Relaxed structures: La2Rh2Zn

The outermost plane of Rh on both faces of a (001) film of La2Rh2Zn was replaced by Co, Cu or Pt. The film has 15 atoms in its cell. They relaxed, at the in-plane lattice that an earlier step gave it.

A (001) film of La2Rh2Zn, about 12 Å thick (on the ordered crystal's own axes), relaxed in PBEsol:
15
Lattice="5.501 0 0 -2.7505 5.0081 0 0 0 24.1938" pbc="T T F"
Rh 3.868 0.005 6.85
La 0.775 0.224 7.307
Zn 3.443 1.999 8.239
La 0.76 3.786 9.172
Rh -2.04 3.822 9.974
Rh 1.878 1.308 10.267
La 4.666 1.517 11.374
Zn 2.006 3.23 12.097
La -0.835 4.944 12.82
Rh 4.628 0.145 13.927
Rh 3.461 2.638 14.219
La 0.76 2.675 15.022
Zn -2.058 4.462 15.955
La 3.525 1.229 16.887
Rh 1.118 1.448 17.344

A (001) film of La2Rh2Zn, about 12 Å thick (on the ordered crystal's own axes), with Co for the outermost Rh, relaxed in PBEsol:
15
Lattice="5.501 0 0 -2.7505 5.0081 0 0 0 23.4942" pbc="T T F"
Co 4.007 0.063 6.656
La 0.687 0.227 6.978
Zn 3.421 1.976 7.923
La 0.762 3.802 8.79
Rh -2.027 3.815 9.666
Rh 1.859 1.312 9.938
La 4.653 1.522 11.01
Zn 1.979 3.23 11.747
La -0.848 4.938 12.485
Rh 4.609 0.141 13.556
Rh 3.474 2.645 13.828
La 0.762 2.659 14.704
Zn -2.08 4.484 15.571
La 3.438 1.225 16.516
Co 1.257 1.389 16.838

A (001) film of La2Rh2Zn, about 12 Å thick (on the ordered crystal's own axes), with Cu for the outermost Rh, relaxed in PBEsol:
15
Lattice="5.501 0 0 -2.7505 5.0081 0 0 0 23.4942" pbc="T T F"
Cu 3.591 0.168 6.359
La 0.844 0.501 7.23
Zn 3.59 2.136 7.85
La 0.74 3.907 8.934
Rh -2.045 4.018 9.59
Rh 1.976 1.493 9.743
La 4.664 1.515 11.056
Zn 1.987 3.23 11.747
La -0.837 4.946 12.438
Rh 1.976 4.967 13.751
Rh 3.456 2.443 13.904
La 0.74 2.553 14.56
Zn -1.911 4.324 15.644
La 3.594 0.951 16.264
Cu 0.84 1.284 17.135

A (001) film of La2Rh2Zn, about 12 Å thick (on the ordered crystal's own axes), with Pt for the outermost Rh, relaxed in PBEsol:
15
Lattice="5.501 0 0 -2.7505 5.0081 0 0 0 23.4942" pbc="T T F"
Pt 3.622 0.057 6.413
La 0.85 0.352 7.033
Zn 3.523 2.088 7.861
La 0.75 3.832 8.9
Rh -2.033 3.941 9.578
Rh 1.942 1.415 9.831
La -0.817 1.503 11.054
Zn 2.028 3.23 11.747
La -0.817 4.958 12.44
Rh 4.692 0.037 13.663
Rh 3.468 2.52 13.916
La 0.75 2.629 14.594
Zn -1.978 4.373 15.633
La 3.6 1.1 16.461
Pt 0.871 1.395 17.081
